Relaxed structures: CO2

In CO2, every O atom was replaced by S, Se or Te. Each began in the structure of CO2, and the atoms and the lattice relaxed within its symmetry.

CO2 (Pbcn), relaxed in HSE06+D3 (VASP):
{"group": "Pbcn", "cell": {"a": 4.891, "b": 6.461, "c": 5.994}, "sites": [["C", "4c", 0, 0.3485, 0.75], ["O", "8d", 0.1973, 0.3493, 0.8581]]}

CS2 (Pbcn), relaxed in r2SCAN+rVV10 (our DFT code):
{"group": "Pbcn", "cell": {"a": 5.843, "b": 7.648, "c": 6.94}, "sites": [["C", "4c", 0, 0.3629, 0.75], ["S", "8d", 0.2258, 0.3615, 0.8677]]}
